Relaxed structures: Zn5S4Se

Biaxial strain was applied to Zn5S4Se in the (001) plane. Positive strain is tensile. The atoms and the rest of the lattice relaxed, so that the only stress is the imposed one.

Zn5S4Se (I-4m2), relaxed in optB88-vdW (SIESTA):
{"group": "I-4m2", "cell": {"a": 3.909, "c": 27.61}, "sites": [["S", "4f", 0, 0.5, 0.0488], ["S", "4f", 0, 0.5, 0.6465], ["Se", "2c", 0, 0.5, 0.25], ["Zn", "2b", 0, 0, 0.5], ["Zn", "4e", 0, 0, 0.0976], ["Zn", "4e", 0, 0, 0.3046]]}

Zn5S4Se (I-4m2), -2.4% biaxial strain in the (001) plane, relaxed in r2SCAN (VASP):
{"group": "I-4m2", "cell": {"a": 3.758, "c": 27.949}, "sites": [["S", "4f", 0, 0.5, 0.0489], ["S", "4f", 0, 0.5, 0.6468], ["Se", "2c", 0, 0.5, 0.25], ["Zn", "2b", 0, 0, 0.5], ["Zn", "4e", 0, 0, 0.0978], ["Zn", "4e", 0, 0, 0.3042]]}

Zn5S4Se (I-4m2), -2.4% biaxial strain in the (001) plane, relaxed in PBEsol (VASP):
{"group": "I-4m2", "cell": {"a": 3.738, "c": 27.835}, "sites": [["S", "4f", 0, 0.5, 0.0489], ["S", "4f", 0, 0.5, 0.6469], ["Se", "2c", 0, 0.5, 0.25], ["Zn", "2b", 0, 0, 0.5], ["Zn", "4e", 0, 0, 0.0979], ["Zn", "4e", 0, 0, 0.3043]]}

Zn5S4Se (I-4m2), -2.4% biaxial strain in the (001) plane, relaxed in optB88-vdW (SIESTA):
{"group": "I-4m2", "cell": {"a": 3.815, "c": 28.459}, "sites": [["S", "4f", 0, 0.5, 0.0489], ["S", "4f", 0, 0.5, 0.6468], ["Se", "2c", 0, 0.5, 0.25], ["Zn", "2b", 0, 0, 0.5], ["Zn", "4e", 0, 0, 0.0978], ["Zn", "4e", 0, 0, 0.3043]]}

Zn5S4Se (I-4m2), -1.2% biaxial strain in the (001) plane, relaxed in r2SCAN (VASP):
{"group": "I-4m2", "cell": {"a": 3.805, "c": 27.57}, "sites": [["S", "4f", 0, 0.5, 0.0489], ["S", "4f", 0, 0.5, 0.6468], ["Se", "2c", 0, 0.5, 0.25], ["Zn", "2b", 0, 0, 0.5], ["Zn", "4e", 0, 0, 0.0977], ["Zn", "4e", 0, 0, 0.3043]]}

Zn5S4Se (I-4m2), -1.2% biaxial strain in the (001) plane, relaxed in PBEsol (VASP):
{"group": "I-4m2", "cell": {"a": 3.784, "c": 27.438}, "sites": [["S", "4f", 0, 0.5, 0.0489], ["S", "4f", 0, 0.5, 0.6468], ["Se", "2c", 0, 0.5, 0.25], ["Zn", "2b", 0, 0, 0.5], ["Zn", "4e", 0, 0, 0.0978], ["Zn", "4e", 0, 0, 0.3043]]}

Zn5S4Se (I-4m2), -1.2% biaxial strain in the (001) plane, relaxed in optB88-vdW (SIESTA):
{"group": "I-4m2", "cell": {"a": 3.862, "c": 28.038}, "sites": [["S", "4f", 0, 0.5, 0.0488], ["S", "4f", 0, 0.5, 0.6466], ["Se", "2c", 0, 0.5, 0.25], ["Zn", "2b", 0, 0, 0.5], ["Zn", "4e", 0, 0, 0.0977], ["Zn", "4e", 0, 0, 0.3044]]}

Zn5S4Se (I-4m2), +1.2% biaxial strain in the (001) plane, relaxed in r2SCAN (VASP):
{"group": "I-4m2", "cell": {"a": 3.897, "c": 26.786}, "sites": [["S", "4f", 0, 0.5, 0.049], ["S", "4f", 0, 0.5, 0.6468], ["Se", "2c", 0, 0.5, 0.25], ["Zn", "2b", 0, 0, 0.5], ["Zn", "4e", 0, 0, 0.0979], ["Zn", "4e", 0, 0, 0.3043]]}

Zn5S4Se (I-4m2), +1.2% biaxial strain in the (001) plane, relaxed in PBEsol (VASP):
{"group": "I-4m2", "cell": {"a": 3.876, "c": 26.649}, "sites": [["S", "4f", 0, 0.5, 0.0488], ["S", "4f", 0, 0.5, 0.6465], ["Se", "2c", 0, 0.5, 0.25], ["Zn", "2b", 0, 0, 0.5], ["Zn", "4e", 0, 0, 0.0976], ["Zn", "4e", 0, 0, 0.3046]]}

Zn5S4Se (I-4m2), +1.2% biaxial strain in the (001) plane, relaxed in optB88-vdW (SIESTA):
{"group": "I-4m2", "cell": {"a": 3.956, "c": 27.177}, "sites": [["S", "4f", 0, 0.5, 0.0488], ["S", "4f", 0, 0.5, 0.6464], ["Se", "2c", 0, 0.5, 0.25], ["Zn", "2b", 0, 0, 0.5], ["Zn", "4e", 0, 0, 0.0976], ["Zn", "4e", 0, 0, 0.3047]]}

Zn5S4Se (I-4m2), +2.4% biaxial strain in the (001) plane, relaxed in r2SCAN (VASP):
{"group": "I-4m2", "cell": {"a": 3.943, "c": 26.404}, "sites": [["S", "4f", 0, 0.5, 0.0489], ["S", "4f", 0, 0.5, 0.6466], ["Se", "2c", 0, 0.5, 0.25], ["Zn", "2b", 0, 0, 0.5], ["Zn", "4e", 0, 0, 0.0977], ["Zn", "4e", 0, 0, 0.3044]]}

Zn5S4Se (I-4m2), +2.4% biaxial strain in the (001) plane, relaxed in PBEsol (VASP):
{"group": "I-4m2", "cell": {"a": 3.922, "c": 26.24}, "sites": [["S", "4f", 0, 0.5, 0.0488], ["S", "4f", 0, 0.5, 0.6465], ["Se", "2c", 0, 0.5, 0.25], ["Zn", "2b", 0, 0, 0.5], ["Zn", "4e", 0, 0, 0.0976], ["Zn", "4e", 0, 0, 0.3046]]}

Zn5S4Se (I-4m2), +2.4% biaxial strain in the (001) plane, relaxed in optB88-vdW (SIESTA):
{"group": "I-4m2", "cell": {"a": 4.003, "c": 26.761}, "sites": [["S", "4f", 0, 0.5, 0.0488], ["S", "4f", 0, 0.5, 0.6464], ["Se", "2c", 0, 0.5, 0.25], ["Zn", "2b", 0, 0, 0.5], ["Zn", "4e", 0, 0, 0.0975], ["Zn", "4e", 0, 0, 0.3047]]}

Zn5S4Se (I-4m2), +2.4% biaxial strain in the (001) plane, other dimensions held, relaxed in r2SCAN (VASP):
{"group": "I-4m2", "cell": {"a": 3.943, "c": 27.179}, "sites": [["S", "4f", 0, 0.5, 0.0489], ["S", "4f", 0, 0.5, 0.6467], ["Se", "2c", 0, 0.5, 0.25], ["Zn", "2b", 0, 0, 0.5], ["Zn", "4e", 0, 0, 0.0978], ["Zn", "4e", 0, 0, 0.3043]]}

Zn5S4Se (I-4m2), +2.4% biaxial strain in the (001) plane, other dimensions held, relaxed in PBEsol (VASP):
{"group": "I-4m2", "cell": {"a": 3.922, "c": 27.046}, "sites": [["S", "4f", 0, 0.5, 0.0488], ["S", "4f", 0, 0.5, 0.6466], ["Se", "2c", 0, 0.5, 0.25], ["Zn", "2b", 0, 0, 0.5], ["Zn", "4e", 0, 0, 0.0976], ["Zn", "4e", 0, 0, 0.3045]]}

Zn5S4Se (I-4m2), +2.4% biaxial strain in the (001) plane, other dimensions held, relaxed in optB88-vdW (SIESTA):
{"group": "I-4m2", "cell": {"a": 4.003, "c": 27.609}, "sites": [["S", "4f", 0, 0.5, 0.0488], ["S", "4f", 0, 0.5, 0.6465], ["Se", "2c", 0, 0.5, 0.25], ["Zn", "2b", 0, 0, 0.5], ["Zn", "4e", 0, 0, 0.0976], ["Zn", "4e", 0, 0, 0.3045]]}
